Crystal record: Ba2PbZn3O6 (C2)

This crystal was built from BaZnO2 (P3121) by replacing 33.3% of the Ba by Pb in an ordered pattern.

We optimised the atoms and lattice with plane-wave PBE in VASP, keeping the symmetry. We then ran the hybrid PBE0@PBE (GPAW) on the result. For comparison we relaxed it with the machine-learned potential MACE-MPA-0.

Computing times, on virtual CPUs of a shared server
Method | k-points | One run
PBE (VASP) | 5×5×4 | not given
PBE0@PBE (GPAW) | 3×3×2 | 6.4 min on 6 CPUs
MACE-MPA-0 | n/a | under 1 s on 1 CPU
One run is the wall time to compute the 12-atom cell from scratch, at fixed geometry with those k-points, plus any analysis of its bands, orbitals and charges, which differs between methods.

The PBE0@PBE k-mesh misses a band edge, which was reached by a step of 0.35 eV along the PBE bands. Spin-orbit coupling is left out of the properties listed below, though the crystal holds Pb.

The crystal is monoclinic, C2 (No. 5), with a = 10.223 Å, b = 5.899 Å, c = 6.787 Å, β = 90.7°. Its sites are O 4c (0.3056, 0.405, 0.041), 4c (0.3464, 0.223, 0.620), 4c (0.0616, 0.373, 0.721); Zn 4c (0.2910, 0.704, 0.166), 2b (0, 0.589, 1/2); Pb 2a (0, 0.656, 0); Ba 4c (0.1724, 0.173, 0.323). Pb has 4 O at 2.49 to 2.61 Å.

Band gap (eV): PBE gives 2.45, PBE0@PBE gives 4.38
Formation energy (eV/atom): PBE gives −1.728, MACE-MPA-0 gives −1.851
Volume per atom (Å³): PBE gives 17.05, MACE-MPA-0 gives 17.17
Harmonic-mean electron mass (m_e): PBE gives 0.651
Harmonic-mean hole mass (m_e): PBE gives 2.04

In PBE the gap is indirect; the valence edge is mainly O p. mBJ in the program VASP has no result, as it failed a test of convergence.

At 0 K, MACE-MPA-0 finds a vibration that is very soft or unstable.